Relaxed structures: HfTaS2Se2

Sheets with different numbers of (100) layers were taken from layered HfTaS2Se2, stacked as in the bulk. Indices refer to the conventional cell of the ordered crystal (C2/m). Each sheet stands free in vacuum, and its atoms and in-plane lattice relaxed.

HfTaS2Se2 (C2/m), relaxed in rVV10:
{"group": "C2/m", "cell": {"a": 13.624, "b": 3.577, "c": 6.227, "beta": 115.21}, "sites": [["Hf", "2d", 0, 0.5, 0.5], ["S", "4i", 0.1184, 0.5, 0.2716], ["Se", "4i", 0.1363, 0, 0.8005], ["Ta", "2a", 0, 0, 0]]}

HfTaS2Se2 (C2/m), relaxed in r2SCAN+rVV10+SOC:
{"group": "C2/m", "cell": {"a": 13.609, "b": 3.534, "c": 6.155, "beta": 115.14}, "sites": [["Hf", "2d", 0, 0.5, 0.5], ["S", "4i", 0.1169, 0.5, 0.2711], ["Se", "4i", 0.1338, 0, 0.7997], ["Ta", "2a", 0, 0, 0]]}

A sheet of HfTaS2Se2 (C2/m), 1 layer, relaxed in r2SCAN+D3(BJ):
6
Lattice="6.1664 0 0 0 3.5445 0 0 0 16.3596" pbc="T T F"
Se 2.01 0 6.528
S 5.176 1.772 6.748
Ta 0 0 8.18
Hf 3.083 1.772 8.18
S 0.99 1.772 9.612
Se 4.156 0 9.831

A sheet of HfTaS2Se2 (C2/m), 1 layer, relaxed in rVV10:
6
Lattice="6.231 0 0 0 3.5838 0 0 0 16.3596" pbc="T T F"
Se 2.034 0 6.496
S 5.23 1.792 6.729
Ta 0 0 8.18
Hf 3.115 1.792 8.18
S 1.001 1.792 9.63
Se 4.197 0 9.863

A sheet of HfTaS2Se2 (C2/m), 1 layer, relaxed in r2SCAN+rVV10+SOC:
6
Lattice="6.1592 0 0 0 3.541 0 0 0 16.3596" pbc="T T F"
Se 2.008 0 6.528
S 5.169 1.77 6.747
Ta 0 0 8.18
Hf 3.08 1.77 8.18
S 0.99 1.77 9.613
Se 4.151 0 9.831

A sheet of HfTaS2Se2 (C2/m), 2 layers, relaxed in r2SCAN+D3(BJ):
12
Lattice="6.1563 0 0 0 3.5397 0 0 0 22.5232" pbc="T T F"
Se 2.024 0 6.529
S 5.194 1.77 6.754
Ta 0.021 0 8.196
Hf 3.099 1.77 8.176
S 1.017 1.77 9.628
Se 4.165 0 9.827
Se 5.277 1.77 12.696
S 2.27 0 12.895
Hf 0.188 0 14.347
Ta 3.265 1.77 14.327
S 4.248 0 15.769
Se 1.262 1.77 15.994

A sheet of HfTaS2Se2 (C2/m), 2 layers, relaxed in rVV10:
12
Lattice="6.2248 0 0 0 3.5813 0 0 0 22.5232" pbc="T T F"
Se 2.045 0 6.487
S 5.25 1.791 6.729
Ta 0.018 0 8.191
Hf 3.13 1.791 8.165
S 1.027 1.791 9.641
Se 4.204 0 9.851
Se 5.344 1.791 12.672
S 2.296 0 12.882
Ta 3.305 1.791 14.333
Hf 0.193 0 14.358
S 4.297 0 15.794
Se 1.278 1.791 16.036

A sheet of HfTaS2Se2 (C2/m), 2 layers, relaxed in r2SCAN+rVV10+SOC:
12
Lattice="6.1537 0 0 0 3.5383 0 0 0 22.5232" pbc="T T F"
Se 2.025 0 6.523
S 5.193 1.769 6.747
Ta 0.023 0 8.19
Hf 3.099 1.769 8.17
S 1.019 1.769 9.623
Se 4.164 0 9.823
Se 5.274 1.769 12.7
S 2.266 0 12.9
Ta 3.262 1.769 14.333
Hf 0.186 0 14.353
S 4.245 0 15.776
Se 1.26 1.769 16

A sheet of HfTaS2Se2 (C2/m), 4 layers, relaxed in r2SCAN+D3(BJ):
24
Lattice="6.152 0 0 0 3.5369 0 0 0 34.8504" pbc="T T F"
Se 2.042 0 6.533
S 5.21 1.768 6.758
Ta 0.04 0 8.202
Hf 3.116 1.768 8.181
S 1.036 1.768 9.634
Se 4.181 0 9.834
Se 5.301 1.768 12.701
S 2.305 0 12.907
Hf 0.219 0 14.347
Ta 3.294 1.768 14.348
S 4.284 0 15.787
Se 1.288 1.768 15.993
Se 2.412 0 18.857
S 5.568 1.768 19.063
Ta 0.405 0 20.503
Hf 3.481 1.768 20.503
S 1.395 1.768 21.943
Se 4.551 0 22.149
Se 5.67 1.768 25.017
S 2.664 0 25.216
Ta 3.659 1.768 26.649
Hf 0.583 0 26.669
S 4.641 0 28.092
Se 1.658 1.768 28.318

A sheet of HfTaS2Se2 (C2/m), 4 layers, relaxed in rVV10:
24
Lattice="6.2234 0 0 0 3.5804 0 0 0 34.8504" pbc="T T F"
Se 2.065 0 6.488
S 5.271 1.79 6.73
Ta 0.039 0 8.193
Hf 3.151 1.79 8.166
S 1.048 1.79 9.644
Se 4.224 0 9.853
Se 5.366 1.79 12.665
S 2.332 0 12.884
Hf 0.222 0 14.344
Ta 3.333 1.79 14.345
S 4.335 0 15.805
Se 1.299 1.79 16.023
Se 2.443 0 18.827
S 5.631 1.79 19.045
Ta 0.409 0 20.505
Hf 3.521 1.79 20.506
S 1.411 1.79 21.967
Se 4.6 0 22.185
Se 5.742 1.79 24.997
S 2.694 0 25.207
Hf 0.592 0 26.684
Ta 3.703 1.79 26.657
S 4.695 0 28.12
Se 1.677 1.79 28.362

A sheet of HfTaS2Se2 (C2/m), 4 layers, relaxed in r2SCAN+rVV10+SOC:
24
Lattice="6.1527 0 0 0 3.5371 0 0 0 34.8504" pbc="T T F"
Se 2.044 0 6.531
S 5.212 1.769 6.756
Ta 0.042 0 8.199
Hf 3.118 1.769 8.178
S 1.038 1.769 9.632
Se 4.183 0 9.831
Se 5.302 1.769 12.7
S 2.305 0 12.906
Hf 0.219 0 14.347
Ta 3.295 1.769 14.348
S 4.286 0 15.789
Se 1.288 1.769 15.994
Se 2.412 0 18.856
S 5.567 1.769 19.062
Ta 0.405 0 20.503
Hf 3.481 1.769 20.503
S 1.395 1.769 21.945
Se 4.55 0 22.15
Se 5.67 1.769 25.019
S 2.662 0 25.218
Hf 0.582 0 26.672
Ta 3.658 1.769 26.651
S 4.641 0 28.095
Se 1.656 1.769 28.319
